Tetragonal PbHgS2 from first principles

This crystal was built from CdHgS2 (P-4m2; itself made from CdS by substitution) by replacing Cd by Pb.

Our DFT code relaxed the cell in PBE, with our DFT code's soft PAW datasets, plane waves to 420 eV, Gaussian smearing of 0.1 eV. That geometry also served for the hybrid HSE06 (VASP). A copy was also relaxed with the machine-learned potential PET-OMat-S.

Computing times, on virtual CPUs of a shared Intel Xeon (Granite Rapids) server
Method | k-points | One run
PBE (our DFT code) | 8×8×6 | 49 s on 1 CPU
r2SCAN (our DFT code) | 8×8×6 | 69 s on 1 CPU
HSE06 (VASP) | 5×5×3 | not given
PET-OMat-S | n/a | under 1 s on 1 CPU
One run is the wall time to compute the 4-atom cell from scratch, at fixed geometry with those k-points, plus any analysis of its bands, orbitals and charges, which differs between methods.

A machine-learned potential finds that this structure, once disturbed, distorts and gains at least 60 meV per atom. The HSE06 k-mesh misses a band edge, which was reached by a step of 0.60 eV along the PBE bands. Spin-orbit coupling is left out of the properties listed below, though the crystal holds Hg and Pb. The formation energy's elemental references include the S8 molecule.

{"space_group": "P-4m2 (No. 115)", "abc_angstrom": [4.456, 4.456, 6.336], "angles": [90, 90, 90], "sites": [["S", "2g", 0.5, 0, 0.2828], ["Pb", "1a", 0, 0, 0], ["Hg", "1c", 0.5, 0.5, 0.5]]}

Property | Method and value
Band gap (eV) | PBE gives 0.53, HSE06 gives 1.26
Formation energy (eV/atom) | PBE gives −0.235, PET-OMat-S gives −0.220
Volume per atom (Å³) | PBE gives 31.46, PET-OMat-S gives 31.52
Harmonic-mean electron mass (m_e) | PBE gives 0.285
Harmonic-mean hole mass (m_e) | PBE gives 1.04
Highest TO phonon at Γ (cm⁻¹) | PBE gives 237, PET-OMat-S gives 227

In PBE the gap is indirect; the valence edge is mainly S p. Local-orbital PBE in the program SIESTA disagrees on the formation energy, giving −0.447 eV/atom.

At 0 K, PBE finds it unstable against strain.